Relaxed structures: MnPd2Sb

A uniaxial stress strained MnPd2Sb along [001]. Positive strain is tensile. The atoms and the rest of the lattice relaxed, so that the only stress is the imposed one.

MnPd2Sb (Fm-3m), spin-polarized, unstable to distortion according to a learned potential, relaxed in PBEsol:
{"group": "Fm-3m", "cell": {"a": 6.367}, "sites": [["Mn", "4a", 0, 0, 0], ["Pd", "8c", 0.25, 0.25, 0.25], ["Sb", "4b", 0, 0, 0.5]]}

MnPd2Sb (Fm-3m), -0.8% uniaxial strain along [001], spin-polarized, relaxed in PBEsol:
{"group": "I4/mmm", "cell": {"a": 4.521, "c": 6.316}, "sites": [["Mn", "2a", 0, 0, 0], ["Pd", "4d", 0, 0.5, 0.25], ["Sb", "2b", 0, 0, 0.5]]}

MnPd2Sb (Fm-3m), +0.8% uniaxial strain along [001], spin-polarized, relaxed in PBEsol:
{"group": "I4/mmm", "cell": {"a": 4.483, "c": 6.418}, "sites": [["Mn", "2a", 0, 0, 0], ["Pd", "4d", 0, 0.5, 0.25], ["Sb", "2b", 0, 0, 0.5]]}

MnPd2Sb (Fm-3m), +1.6% uniaxial strain along [001], spin-polarized, relaxed in PBEsol:
{"group": "I4/mmm", "cell": {"a": 4.464, "c": 6.469}, "sites": [["Mn", "2a", 0, 0, 0], ["Pd", "4d", 0, 0.5, 0.25], ["Sb", "2b", 0, 0, 0.5]]}

MnPd2Sb (Fm-3m), +1.6% uniaxial strain along [001], other dimensions held, spin-polarized, relaxed in PBEsol:
{"group": "I4/mmm", "cell": {"a": 4.502, "c": 6.469}, "sites": [["Mn", "2a", 0, 0, 0], ["Pd", "4d", 0, 0.5, 0.25], ["Sb", "2b", 0, 0, 0.5]]}
